Relaxed structures: Cd2Sn3O8

Hydrostatic pressure was applied to Cd2Sn3O8. The atoms and the lattice relaxed at each pressure.

Cd2Sn3O8 (C2/m), relaxed in r2SCAN (our DFT code):
{"group": "C2/m", "cell": {"a": 10.898, "b": 6.31, "c": 5.378, "beta": 107.18}, "sites": [["Cd", "4i", 0.2141, 0.5, 0.1326], ["O", "4i", 0.1005, 0, 0.395], ["O", "4i", 0.1061, 0.5, 0.4191], ["O", "8j", 0.1122, 0.222, 0.8839], ["Sn", "2a", 0, 0, 0], ["Sn", "4h", 0, 0.2587, 0.5]]}

Cd2Sn3O8 (C2/m), relaxed in PBEsol (our DFT code):
{"group": "C2/m", "cell": {"a": 10.796, "b": 6.307, "c": 5.409, "beta": 105.76}, "sites": [["Cd", "4i", 0.2116, 0.5, 0.1225], ["O", "4i", 0.1008, 0, 0.3877], ["O", "4i", 0.1063, 0.5, 0.4135], ["O", "8j", 0.1137, 0.2225, 0.8787], ["Sn", "2a", 0, 0, 0], ["Sn", "4h", 0, 0.2575, 0.5]]}

Cd2Sn3O8 (C2/m), relaxed in vdW-DF3-opt2 (Quantum ESPRESSO):
{"group": "C2/m", "cell": {"a": 10.9, "b": 6.351, "c": 5.425, "beta": 107.06}, "sites": [["Cd", "4i", 0.2133, 0.5, 0.1317], ["O", "4i", 0.102, 0, 0.3946], ["O", "4i", 0.1081, 0.5, 0.4218], ["O", "8j", 0.113, 0.2225, 0.8837], ["Sn", "2a", 0, 0, 0], ["Sn", "4h", 0, 0.2584, 0.5]]}

Cd2Sn3O8 (C2/m), relaxed in LDA (VASP):
{"group": "C2/m", "cell": {"a": 10.736, "b": 6.281, "c": 5.369, "beta": 107.06}, "sites": [["Cd", "4i", 0.2132, 0.5, 0.13], ["O", "4i", 0.1022, 0, 0.3951], ["O", "4i", 0.1074, 0.5, 0.417], ["O", "8j", 0.1142, 0.2225, 0.884], ["Sn", "2a", 0, 0, 0], ["Sn", "4h", 0, 0.2583, 0.5]]}

Cd2Sn3O8 (C2/m), relaxed in r2SCAN0 (our DFT code):
{"group": "C2/m", "cell": {"a": 10.835, "b": 6.261, "c": 5.333, "beta": 107.21}, "sites": [["Cd", "4i", 0.2139, 0.5, 0.1325], ["O", "4i", 0.0995, 0, 0.3948], ["O", "4i", 0.1051, 0.5, 0.4181], ["O", "8j", 0.1115, 0.2216, 0.8834], ["Sn", "2a", 0, 0, 0], ["Sn", "4h", 0, 0.2587, 0.5]]}

Cd2Sn3O8 (C2/m), relaxed in HSE06 (our DFT code):
{"group": "C2/m", "cell": {"a": 10.849, "b": 6.293, "c": 5.39, "beta": 105.54}, "sites": [["Cd", "4i", 0.2113, 0.5, 0.1215], ["O", "4i", 0.0981, 0, 0.3856], ["O", "4i", 0.1041, 0.5, 0.4119], ["O", "8j", 0.1119, 0.2216, 0.8768], ["Sn", "2a", 0, 0, 0], ["Sn", "4h", 0, 0.2576, 0.5]]}

Cd2Sn3O8 (C2/m), relaxed in vdW-DF2 (SIESTA):
{"group": "C2/m", "cell": {"a": 11.138, "b": 6.579, "c": 5.653, "beta": 105.51}, "sites": [["Cd", "4i", 0.2088, 0.5, 0.1173], ["O", "4i", 0.1009, 0, 0.385], ["O", "4i", 0.1083, 0.5, 0.4174], ["O", "8j", 0.1145, 0.2215, 0.8767], ["Sn", "2a", 0, 0, 0], ["Sn", "4h", 0, 0.2576, 0.5]]}

Cd2Sn3O8 (C2/m), at 1.5 GPa, relaxed in r2SCAN (our DFT code):
{"group": "C2/m", "cell": {"a": 10.879, "b": 6.295, "c": 5.353, "beta": 108.08}, "sites": [["Cd", "4i", 0.2152, 0.5, 0.1382], ["O", "4i", 0.1018, 0, 0.4002], ["O", "4i", 0.1074, 0.5, 0.4238], ["O", "8j", 0.1122, 0.2222, 0.8877], ["Sn", "2a", 0, 0, 0], ["Sn", "4h", 0, 0.2593, 0.5]]}

Cd2Sn3O8 (C2/m), at 1.5 GPa, relaxed in PBEsol (our DFT code):
{"group": "C2/m", "cell": {"a": 10.774, "b": 6.29, "c": 5.382, "beta": 106.69}, "sites": [["Cd", "4i", 0.213, 0.5, 0.1291], ["O", "4i", 0.1023, 0, 0.3931], ["O", "4i", 0.1077, 0.5, 0.4182], ["O", "8j", 0.1137, 0.2229, 0.8827], ["Sn", "2a", 0, 0, 0], ["Sn", "4h", 0, 0.2581, 0.5]]}

Cd2Sn3O8 (C2/m), at 1.5 GPa, relaxed in r2SCAN0 (our DFT code):
{"group": "C2/m", "cell": {"a": 10.822, "b": 6.249, "c": 5.31, "beta": 108.14}, "sites": [["Cd", "4i", 0.215, 0.5, 0.138], ["O", "4i", 0.1008, 0, 0.4001], ["O", "4i", 0.1065, 0.5, 0.4229], ["O", "8j", 0.1115, 0.2218, 0.8873], ["Sn", "2a", 0, 0, 0], ["Sn", "4h", 0, 0.2594, 0.5]]}

Cd2Sn3O8 (C2/m), at 1.5 GPa, relaxed in HSE06 (our DFT code):
{"group": "C2/m", "cell": {"a": 10.818, "b": 6.277, "c": 5.366, "beta": 106.28}, "sites": [["Cd", "4i", 0.2124, 0.5, 0.1267], ["O", "4i", 0.0995, 0, 0.3899], ["O", "4i", 0.1053, 0.5, 0.4156], ["O", "8j", 0.112, 0.2219, 0.8799], ["Sn", "2a", 0, 0, 0], ["Sn", "4h", 0, 0.258, 0.5]]}

Cd2Sn3O8 (C2/m), at 1.5 GPa, relaxed in vdW-DF2 (SIESTA):
{"group": "C2/m", "cell": {"a": 11.087, "b": 6.555, "c": 5.624, "beta": 106.09}, "sites": [["Cd", "4i", 0.2096, 0.5, 0.1214], ["O", "4i", 0.1023, 0, 0.3886], ["O", "4i", 0.1097, 0.5, 0.4211], ["O", "8j", 0.1146, 0.2218, 0.8792], ["Sn", "2a", 0, 0, 0], ["Sn", "4h", 0, 0.2579, 0.5]]}

Cd2Sn3O8 (C2/m), at 3 GPa, relaxed in r2SCAN (our DFT code):
{"group": "C2/m", "cell": {"a": 10.866, "b": 6.282, "c": 5.331, "beta": 108.95}, "sites": [["Cd", "4i", 0.216, 0.5, 0.1428], ["O", "4i", 0.103, 0, 0.4051], ["O", "4i", 0.1087, 0.5, 0.4285], ["O", "8j", 0.1123, 0.2224, 0.8916], ["Sn", "2a", 0, 0, 0], ["Sn", "4h", 0, 0.26, 0.5]]}

Cd2Sn3O8 (C2/m), at 3 GPa, relaxed in PBEsol (our DFT code):
{"group": "C2/m", "cell": {"a": 10.763, "b": 6.276, "c": 5.354, "beta": 107.71}, "sites": [["Cd", "4i", 0.2144, 0.5, 0.1356], ["O", "4i", 0.1037, 0, 0.3989], ["O", "4i", 0.1091, 0.5, 0.4234], ["O", "8j", 0.1138, 0.2231, 0.8871], ["Sn", "2a", 0, 0, 0], ["Sn", "4h", 0, 0.2588, 0.5]]}

Cd2Sn3O8 (C2/m), at 3 GPa, relaxed in r2SCAN0 (our DFT code):
{"group": "C2/m", "cell": {"a": 10.807, "b": 6.236, "c": 5.289, "beta": 108.92}, "sites": [["Cd", "4i", 0.2158, 0.5, 0.1423], ["O", "4i", 0.1019, 0, 0.4045], ["O", "4i", 0.1076, 0.5, 0.4271], ["O", "8j", 0.1116, 0.222, 0.8907], ["Sn", "2a", 0, 0, 0], ["Sn", "4h", 0, 0.2599, 0.5]]}

Cd2Sn3O8 (C2/m), at 3 GPa, relaxed in HSE06 (our DFT code):
{"group": "C2/m", "cell": {"a": 10.798, "b": 6.263, "c": 5.342, "beta": 107.15}, "sites": [["Cd", "4i", 0.2137, 0.5, 0.1325], ["O", "4i", 0.1008, 0, 0.3948], ["O", "4i", 0.1066, 0.5, 0.4199], ["O", "8j", 0.1121, 0.2222, 0.8836], ["Sn", "2a", 0, 0, 0], ["Sn", "4h", 0, 0.2586, 0.5]]}

Cd2Sn3O8 (C2/m), at 3 GPa, relaxed in vdW-DF2 (SIESTA):
{"group": "C2/m", "cell": {"a": 11.061, "b": 6.535, "c": 5.589, "beta": 107.04}, "sites": [["Cd", "4i", 0.2108, 0.5, 0.1275], ["O", "4i", 0.1037, 0, 0.3943], ["O", "4i", 0.111, 0.5, 0.4261], ["O", "8j", 0.1146, 0.2219, 0.8832], ["Sn", "2a", 0, 0, 0], ["Sn", "4h", 0, 0.2585, 0.5]]}

Cd2Sn3O8 (C2/m), at 4.5 GPa, relaxed in r2SCAN (our DFT code):
{"group": "C2/m", "cell": {"a": 10.841, "b": 6.268, "c": 5.313, "beta": 109.49}, "sites": [["Cd", "4i", 0.2163, 0.5, 0.1453], ["O", "4i", 0.1038, 0, 0.4082], ["O", "4i", 0.1099, 0.5, 0.432], ["O", "8j", 0.1124, 0.2226, 0.894], ["Sn", "2a", 0, 0, 0], ["Sn", "4h", 0, 0.2603, 0.5]]}

Cd2Sn3O8 (C2/m), at 4.5 GPa, relaxed in PBEsol (our DFT code):
{"group": "C2/m", "cell": {"a": 10.749, "b": 6.262, "c": 5.331, "beta": 108.54}, "sites": [["Cd", "4i", 0.2153, 0.5, 0.1403], ["O", "4i", 0.1048, 0, 0.4038], ["O", "4i", 0.1105, 0.5, 0.4281], ["O", "8j", 0.1138, 0.2232, 0.8908], ["Sn", "2a", 0, 0, 0], ["Sn", "4h", 0, 0.2594, 0.5]]}

Cd2Sn3O8 (C2/m), at 4.5 GPa, relaxed in r2SCAN0 (our DFT code):
{"group": "C2/m", "cell": {"a": 10.785, "b": 6.224, "c": 5.273, "beta": 109.47}, "sites": [["Cd", "4i", 0.2161, 0.5, 0.145], ["O", "4i", 0.1027, 0, 0.4076], ["O", "4i", 0.1087, 0.5, 0.4304], ["O", "8j", 0.1117, 0.2222, 0.8932], ["Sn", "2a", 0, 0, 0], ["Sn", "4h", 0, 0.2603, 0.5]]}

Cd2Sn3O8 (C2/m), at 4.5 GPa, relaxed in HSE06 (our DFT code):
{"group": "C2/m", "cell": {"a": 10.785, "b": 6.25, "c": 5.32, "beta": 108.03}, "sites": [["Cd", "4i", 0.2147, 0.5, 0.1378], ["O", "4i", 0.102, 0, 0.3998], ["O", "4i", 0.1078, 0.5, 0.4244], ["O", "8j", 0.1122, 0.2224, 0.8874], ["Sn", "2a", 0, 0, 0], ["Sn", "4h", 0, 0.2592, 0.5]]}

Cd2Sn3O8 (C2/m), at 4.5 GPa, relaxed in vdW-DF2 (SIESTA):
{"group": "C2/m", "cell": {"a": 11.062, "b": 6.516, "c": 5.553, "beta": 108.33}, "sites": [["Cd", "4i", 0.2126, 0.5, 0.1359], ["O", "4i", 0.1052, 0, 0.402], ["O", "4i", 0.1128, 0.5, 0.4331], ["O", "8j", 0.1146, 0.2221, 0.8887], ["Sn", "2a", 0, 0, 0], ["Sn", "4h", 0, 0.2594, 0.5]]}

Cd2Sn3O8 (C2/m), at 6 GPa, relaxed in r2SCAN (our DFT code):
{"group": "C2/m", "cell": {"a": 10.812, "b": 6.254, "c": 5.298, "beta": 109.89}, "sites": [["Cd", "4i", 0.2165, 0.5, 0.147], ["O", "4i", 0.1045, 0, 0.4104], ["O", "4i", 0.1109, 0.5, 0.4349], ["O", "8j", 0.1125, 0.2228, 0.8958], ["Sn", "2a", 0, 0, 0], ["Sn", "4h", 0, 0.2606, 0.5]]}

Cd2Sn3O8 (C2/m), at 6 GPa, relaxed in PBEsol (our DFT code):
{"group": "C2/m", "cell": {"a": 10.728, "b": 6.249, "c": 5.312, "beta": 109.14}, "sites": [["Cd", "4i", 0.2157, 0.5, 0.1432], ["O", "4i", 0.1057, 0, 0.4072], ["O", "4i", 0.1116, 0.5, 0.4318], ["O", "8j", 0.1139, 0.2234, 0.8935], ["Sn", "2a", 0, 0, 0], ["Sn", "4h", 0, 0.2599, 0.5]]}

Cd2Sn3O8 (C2/m), at 6 GPa, relaxed in vdW-DF3-opt2 (Quantum ESPRESSO):
{"group": "C2/m", "cell": {"a": 10.808, "b": 6.288, "c": 5.338, "beta": 109.83}, "sites": [["Cd", "4i", 0.2156, 0.5, 0.1464], ["O", "4i", 0.106, 0, 0.4104], ["O", "4i", 0.1133, 0.5, 0.4388], ["O", "8j", 0.1134, 0.2232, 0.896], ["Sn", "2a", 0, 0, 0], ["Sn", "4h", 0, 0.2604, 0.5]]}

Cd2Sn3O8 (C2/m), at 6 GPa, relaxed in LDA (VASP):
{"group": "C2/m", "cell": {"a": 10.668, "b": 6.23, "c": 5.287, "beta": 109.86}, "sites": [["Cd", "4i", 0.2159, 0.5, 0.1453], ["O", "4i", 0.1062, 0, 0.4112], ["O", "4i", 0.1124, 0.5, 0.4335], ["O", "8j", 0.1145, 0.2232, 0.8965], ["Sn", "2a", 0, 0, 0], ["Sn", "4h", 0, 0.2604, 0.5]]}

Cd2Sn3O8 (C2/m), at 6 GPa, relaxed in r2SCAN0 (our DFT code):
{"group": "C2/m", "cell": {"a": 10.759, "b": 6.211, "c": 5.259, "beta": 109.87}, "sites": [["Cd", "4i", 0.2163, 0.5, 0.1467], ["O", "4i", 0.1034, 0, 0.4099], ["O", "4i", 0.1096, 0.5, 0.4332], ["O", "8j", 0.1119, 0.2223, 0.8951], ["Sn", "2a", 0, 0, 0], ["Sn", "4h", 0, 0.2606, 0.5]]}

Cd2Sn3O8 (C2/m), at 6 GPa, relaxed in HSE06 (our DFT code):
{"group": "C2/m", "cell": {"a": 10.773, "b": 6.238, "c": 5.299, "beta": 108.83}, "sites": [["Cd", "4i", 0.2155, 0.5, 0.1422], ["O", "4i", 0.1031, 0, 0.4044], ["O", "4i", 0.109, 0.5, 0.4287], ["O", "8j", 0.1122, 0.2226, 0.8909], ["Sn", "2a", 0, 0, 0], ["Sn", "4h", 0, 0.2597, 0.5]]}

Cd2Sn3O8 (C2/m), at 6 GPa, relaxed in vdW-DF2 (SIESTA):
{"group": "C2/m", "cell": {"a": 11.038, "b": 6.498, "c": 5.528, "beta": 109.05}, "sites": [["Cd", "4i", 0.2131, 0.5, 0.1397], ["O", "4i", 0.1062, 0, 0.4063], ["O", "4i", 0.1141, 0.5, 0.4376], ["O", "8j", 0.1146, 0.2221, 0.8919], ["Sn", "2a", 0, 0, 0], ["Sn", "4h", 0, 0.2599, 0.5]]}
